Computed properties of WFe2AuN (P4/mmm)

This crystal was modelled from CrMn2AuN (P4/mmm) by replacing Mn by Fe, then replacing Cr by W.

Method
The geometry is from PBEsol (VASP, 520 eV cutoff) under symmetry constraints. Single-point runs followed with the hybrid HSE06 (VASP).

Computing times, on virtual CPUs of a shared Intel Xeon server
Method | k-points | One run
PBEsol (VASP) | 11×11×11 | not given
mBEEF (VASP) | 11×11×11 | not given
LAK (VASP) | 11×11×11 | not given
HSE06 (VASP) | 10×10×10 | not given
PBEsol+DMFT (w2dynamics) | 16×16×14 | 5.8 min on 8 CPUs
One run is the wall time to compute the 5-atom cell from scratch, at fixed geometry with those k-points, plus any analysis of its bands, orbitals and charges, which differs between methods. HSE06 (VASP) takes its exact exchange from every second k-point along each axis. DMFT's k-points and times are for primitive cells, which can have fewer atoms, and one run covers its bands and all the iterations of its loop.

The anisotropy is the energy with the spins across an axis, as a mean over such directions, less that with them along it. Here that axis is the crystal's main axis of symmetry. It is the spin-orbit part alone, with no dipolar or shape energy, for a perfectly ordered crystal at 0 K, from the magnetic force theorem on a finer k-mesh than the one listed (in the first method, 17×17×16). In tests on 17 metals, PBEsol gave the measured sign for 16, but came within a factor of two for only 10. HSE06 tends to make a metal's bands too wide and its moments too large, so a GGA is often nearer to measurement. Bulk WFe2AuN was computed with parallel spins. At its relaxed geometry under PBEsol, the lower of two antiparallel starts ends about 20 meV per magnetic atom lower, so the moment, gap and stability given are not the ground state's.

Structure
The crystal is tetragonal (P4/mmm). Its primitive cell in extended XYZ format, in Å:
5
Lattice="3.9003 0 0 0 3.9003 0 0 0 4.017" pbc="T T T"
N 0 0 2.009
W 0 0 0
Fe 0 1.95 2.009
Fe 1.95 0 2.009
Au 1.95 1.95 0

Properties
Property | PBEsol | HSE06
Formation energy (eV/atom) | −0.052 | n/a
Spin moment per atom (μB) | 0.94 | 1.09
Volume per atom (Å³) | 12.22 | n/a
Magnetocrystalline anisotropy (positive for an easy axis), in meV/atom | 0.391 | n/a

It has no band gap in PBEsol, and the states at the Fermi level are mainly Fe d and W d. It has none in HSE06 either. In GPAW, PBEsol gives a magnetocrystalline anisotropy (positive for an easy axis) of 0.346 meV/atom. LAK in the program VASP disagrees on the formation energy, giving 0.123 eV/atom. LDA in the program GPAW has no result, as it didn't converge within the allowed steps. Dynamical mean-field theory (PBEsol+DMFT in w2dynamics; U = 7.2 eV and J = 0.82 eV on Fe d; a static U of 6 eV on N p) describes the paramagnet at 600 K. Such results depend on U and J, and some true Mott insulators stay metals. The paramagnet is a metal whose quasiparticles are damped, so its mass enhancement is rough. It has a mass enhancement of 3.3 and unscreened d moments of up to 1.5 μB.

Stability
At 0 K, the machine-learned potential PET-OMat-S finds no imaginary vibration in a supercell of 40 atoms.